Relaxed structures: TaNb2N3

A uniaxial stress strained TaNb2N3 along [100]. Positive strain is tensile. Indices refer to the conventional cell of the ordered crystal (Amm2). On the hexagonal axes of the simpler crystal in which Nb and Ta aren't told apart, [100] is of the type <0001>. The atoms and the rest of the lattice relaxed, so that the only stress is the imposed one.

TaNb2N3 (Amm2), -1.5% uniaxial strain along [100], relaxed in PBEsol (VASP):
{"group": "Amm2", "cell": {"a": 2.819, "b": 2.939, "c": 15.274}, "sites": [["N", "2a", 0, 0, 0.2212], ["N", "2a", 0, 0, 0.5566], ["N", "2a", 0, 0, 0.8889], ["Nb", "2b", 0.5, 0, 0.4441], ["Nb", "2b", 0.5, 0, 0.7778], ["Ta", "2b", 0.5, 0, 0.1114]]}

TaNb2N3 (Amm2), -0.75% uniaxial strain along [100], relaxed in PBEsol (VASP):
{"group": "Amm2", "cell": {"a": 2.841, "b": 2.935, "c": 15.252}, "sites": [["N", "2a", 0, 0, 0.2212], ["N", "2a", 0, 0, 0.5566], ["N", "2a", 0, 0, 0.8889], ["Nb", "2b", 0.5, 0, 0.4441], ["Nb", "2b", 0.5, 0, 0.7778], ["Ta", "2b", 0.5, 0, 0.1114]]}

TaNb2N3 (Amm2), +0.75% uniaxial strain along [100], relaxed in PBEsol (VASP):
{"group": "Amm2", "cell": {"a": 2.884, "b": 2.927, "c": 15.21}, "sites": [["N", "2a", 0, 0, 0.2212], ["N", "2a", 0, 0, 0.5566], ["N", "2a", 0, 0, 0.8889], ["Nb", "2b", 0.5, 0, 0.4441], ["Nb", "2b", 0.5, 0, 0.7778], ["Ta", "2b", 0.5, 0, 0.1114]]}

TaNb2N3 (Amm2), +1.5% uniaxial strain along [100], relaxed in PBEsol (VASP):
{"group": "Amm2", "cell": {"a": 2.905, "b": 2.924, "c": 15.19}, "sites": [["N", "2a", 0, 0, 0.2212], ["N", "2a", 0, 0, 0.5566], ["N", "2a", 0, 0, 0.8889], ["Nb", "2b", 0.5, 0, 0.4441], ["Nb", "2b", 0.5, 0, 0.7778], ["Ta", "2b", 0.5, 0, 0.1114]]}

TaNb2N3 (Amm2), +1.5% uniaxial strain along [100], other dimensions held, relaxed in PBEsol (VASP):
{"group": "Amm2", "cell": {"a": 2.905, "b": 2.931, "c": 15.231}, "sites": [["N", "2a", 0, 0, 0.2212], ["N", "2a", 0, 0, 0.5567], ["N", "2a", 0, 0, 0.8889], ["Nb", "2b", 0.5, 0, 0.4441], ["Nb", "2b", 0.5, 0, 0.7777], ["Ta", "2b", 0.5, 0, 0.1114]]}
